Crystal record: MoSbBi (I4/mmm)

The starting structure is a calculated one from the Alexandria database (agm005690917).

Method
We optimised the atoms and lattice with plane-wave rVV10 in our DFT code, keeping the symmetry. For comparison we relaxed it with the hybrid HSE06+D3(BJ) (our DFT code) and r2SCAN+D3(BJ) (our DFT code).

Computing times, on virtual CPUs of a shared AMD EPYC server
Method | k-points | One run
rVV10 (our DFT code) | 12×12×12 | 95 s on 1 CPU
r2SCAN-L (VASP) | 12×12×12 | not given
r2SCAN+D3(BJ) (our DFT code) | 12×12×12 | 77 s on 1 CPU
HSE06+D3(BJ) (our DFT code) | 10×10×10 | 69 s on 16 CPUs
One run is the wall time to compute the 6-atom cell from scratch, at fixed geometry with those k-points, plus any analysis of its bands, orbitals and charges, which differs between methods.

rVV10: This metal's shear constants change too much with the k-mesh or smearing to give. HSE06+D3(BJ) (our DFT code): In tests on layered crystals, this functional made a layer's own lattice about 1% too small, and put the layers about 3% too close. HSE06+D3(BJ) tends to make a metal's bands too wide and its moments too large, so a GGA is often nearer to measurement. The density of states is a broadened average over interpolated bands, and can be 20% or more from the value at the Fermi level itself. The geometry comes from the rVV10 functional, which tends to make lattice constants too large, by up to about 3%. The k-mesh alone can make changes of about 3% in the density of states, so its trend here is hardly resolved.

Structure
Tetragonal, I4/mmm (No. 139), with a = 3.292 Å, c = 29.301 Å
Mo 4e (0, 0, 0.2268)
Sb 4e (0, 0, 0.3359)
Bi 4e (0, 0, 0.0532)

Properties
Property | rVV10 | HSE06+D3(BJ) | r2SCAN+D3(BJ)
Formation energy (eV/atom) | 0.121 | 0.069 | 0.100
Volume per atom (Å³) | 26.46 | 22.93 | 25.10
Bulk modulus (GPa) | 49 | n/a | 53
Density of states at E_F (states/eV per atom) | 0.57 | 0.42 | 0.50
Highest phonon at Γ (cm⁻¹) | 229 | n/a | 251

It has no band gap in rVV10, and the states at the Fermi level are mainly Mo d and Bi p. It has none in HSE06+D3(BJ) either.

Stability
At 0 K, rVV10 finds no imaginary vibration at the zone centre, though rVV10 in the program VASP finds a vibration that is very soft or unstable. In rVV10 it is unstable against its elements.